Relaxed structures: Pt4Pd2Si3

Shear strain was applied to Pt4Pd2Si3 between [010] and [100]. The strain is the decrease of the right angle between them, in hundredths of a radian. Indices refer to the conventional cell of the ordered crystal (Amm2). Only the atoms relaxed in the strained cells.

Pt4Pd2Si3 (Amm2), +1.12% shear strain between [010] and [100], relaxed in PBE (VASP):
{"group": "C2", "cell": {"a": 11.017, "b": 6.731, "c": 3.572, "beta": 90.64}, "sites": [["Pd", "4c", 0.1338, 0.1315, 0], ["Pt", "2a", 0, 0.7231, 0], ["Pt", "2b", 0, 0.3823, 0.5], ["Pt", "4c", 0.2038, 0.8295, 0.4999], ["Si", "2b", 0, 0.9901, 0.5], ["Si", "4c", 0.1646, 0.4913, 0.9986]]}

Pt4Pd2Si3 (Amm2), +2.25% shear strain between [010] and [100], relaxed in PBE (VASP):
{"group": "C2", "cell": {"a": 11.017, "b": 6.731, "c": 3.573, "beta": 91.29}, "sites": [["Pd", "4c", 0.1338, 0.1314, 0.0001], ["Pt", "2a", 0, 0.723, 0], ["Pt", "2b", 0, 0.3823, 0.5], ["Pt", "4c", 0.2039, 0.8296, 0.4997], ["Si", "2b", 0, 0.9899, 0.5], ["Si", "4c", 0.1646, 0.4913, 0.9973]]}

Pt4Pd2Si3 (Amm2), +3.38% shear strain between [010] and [100], relaxed in PBE (VASP):
{"group": "C2", "cell": {"a": 11.018, "b": 6.731, "c": 3.573, "beta": 91.94}, "sites": [["Pd", "4c", 0.1337, 0.1313, 0.0001], ["Pt", "2a", 0, 0.7229, 0], ["Pt", "2b", 0, 0.3824, 0.5], ["Pt", "4c", 0.2041, 0.8298, 0.4995], ["Si", "2b", 0, 0.9895, 0.5], ["Si", "4c", 0.1647, 0.4914, 0.9959]]}
